Orthorhombic LiAl5O8 from first principles

The starting structure is that of LiGa5O8 (Pmna), with Ga replaced by Al.

Method
PBEsol: plane-wave DFT (our DFT code), gave the structure
HSEsol: hybrid DFT (VASP), at the PBEsol geometry
MACE-MPA-0: machine-learned potential, relaxed for itself
mBJ: DFT with a model potential (VASP), at the PBEsol geometry

Computing times, on virtual CPUs of a shared Intel Xeon (Granite Rapids) server
Method | k-points | One run
PBEsol (our DFT code) | 4×4×3 | 2 min on 1 CPU
mBJ (VASP) | 4×4×3 | not given
HSEsol (VASP) | 2×2×2 | not given
MACE-MPA-0 | n/a | 1.5 s on 1 CPU
One run is the wall time to compute the 28-atom cell from scratch, at fixed geometry with those k-points, plus any analysis of its bands, orbitals and charges, which differs between methods.

Structure
Orthorhombic, Pmna (No. 53), with a = 5.632 Å, b = 5.587 Å, c = 7.896 Å
Li 2c (0, 1/2, 1/2)
O 4h (0, 0.015, 0.742), 8i (0.240, 0.236, 0.512), 4h (0, 0.514, 0.240)
Al 4h (0, 0.246, 0.117), 2b (0, 0, 1/2), 4g (1/4, 0.736, 1/4)

Li has 6 O at 2.01 to 2.05 Å.

Properties
Property | Method and value
Band gap (eV) | PBEsol gives 4.94, HSEsol gives 6.85, mBJ gives 6.91
Formation energy (eV/atom) | PBEsol gives −3.013, MACE-MPA-0 gives −3.090
Volume per atom (Å³) | PBEsol gives 8.87, MACE-MPA-0 gives 9.13
Bulk modulus (GPa) | PBEsol gives 204, MACE-MPA-0 gives 200
Harmonic-mean electron mass (m_e) | PBEsol gives 0.396
Shear modulus (GPa) | PBEsol gives 120, MACE-MPA-0 gives 119

In PBEsol the gap is direct; the valence edge is mainly O p; the conduction edge is mainly Al s and O s.

Stability
At 0 K, PBEsol finds no imaginary vibration at the zone centre.